Relaxed structures: Si2GeSn

In Si2GeSn, one Sn atom in 8 was replaced by Sb, Pb or Bi. All runs used one cell of 32 atoms, in which the atoms and the lattice relaxed.

Sb substituting for Sn in Si2GeSn (P-6m2), 1 in 8, relaxed in PBEsol:
{"group": "P3m1", "cell": {"a": 8.124, "c": 13.394}, "sites": [["Ge", "1b", "1/3", "2/3", 0.4124], ["Ge", "1b", "1/3", "2/3", 0.5937], ["Ge", "3d", 0.3325, 0.1663, 0.5919], ["Ge", "3d", 0.3416, 0.1708, 0.4094], ["Sb", "1a", 0, 0, 0.333], ["Si", "1a", 0, 0, 0.1361], ["Si", "1a", 0, 0, 0.8624], ["Si", "1c", "2/3", "1/3", 0.0884], ["Si", "1c", "2/3", "1/3", 0.9115], ["Si", "3d", 0.1663, 0.3326, 0.9112], ["Si", "3d", 0.1672, 0.3343, 0.0885], ["Si", "3d", 0.5001, 0.0001, 0.1361], ["Si", "3d", 0.5002, 0.0005, 0.8628], ["Sn", "1a", 0, 0, 0.6691], ["Sn", "3d", 0.0064, 0.5032, 0.3288], ["Sn", "3d", 0.5003, 0.0006, 0.6691]]}

Pb substituting for Sn in Si2GeSn (P-6m2), 1 in 8, relaxed in PBEsol:
{"group": "P3m1", "cell": {"a": 8.114, "c": 13.479}, "sites": [["Ge", "1b", "1/3", "2/3", 0.4102], ["Ge", "1b", "1/3", "2/3", 0.5907], ["Ge", "3d", 0.3343, 0.1672, 0.5914], ["Ge", "3d", 0.3383, 0.1692, 0.4116], ["Pb", "1a", 0, 0, 0.3291], ["Si", "1a", 0, 0, 0.1334], ["Si", "1a", 0, 0, 0.8614], ["Si", "1c", "2/3", "1/3", 0.0882], ["Si", "1c", "2/3", "1/3", 0.9115], ["Si", "3d", 0.0001, 0.5001, 0.8614], ["Si", "3d", 0.167, 0.3339, 0.9111], ["Si", "3d", 0.1673, 0.3345, 0.0875], ["Si", "3d", 0.5001, 0.0003, 0.1386], ["Sn", "1a", 0, 0, 0.6685], ["Sn", "3d", 0.0005, 0.5002, 0.3314], ["Sn", "3d", 0.0005, 0.5003, 0.6693]]}

Bi substituting for Sn in Si2GeSn (P-6m2), 1 in 8, relaxed in PBEsol:
{"group": "P3m1", "cell": {"a": 8.134, "c": 13.449}, "sites": [["Bi", "1a", 0, 0, 0.332], ["Ge", "1b", "1/3", "2/3", 0.4127], ["Ge", "1b", "1/3", "2/3", 0.5936], ["Ge", "3d", 0.3342, 0.1671, 0.5928], ["Ge", "3d", 0.3489, 0.1745, 0.4118], ["Si", "1a", 0, 0, 0.13], ["Si", "1a", 0, 0, 0.8622], ["Si", "1c", "2/3", "1/3", 0.0881], ["Si", "1c", "2/3", "1/3", 0.9115], ["Si", "3d", 0.1667, 0.3333, 0.9107], ["Si", "3d", 0.1676, 0.3353, 0.0871], ["Si", "3d", 0.5001, 0.0002, 0.8626], ["Si", "3d", 0.5001, 0.0002, 0.1363], ["Sn", "1a", 0, 0, 0.6687], ["Sn", "3d", 0.0061, 0.5031, 0.329], ["Sn", "3d", 0.5001, 0.0001, 0.67]]}
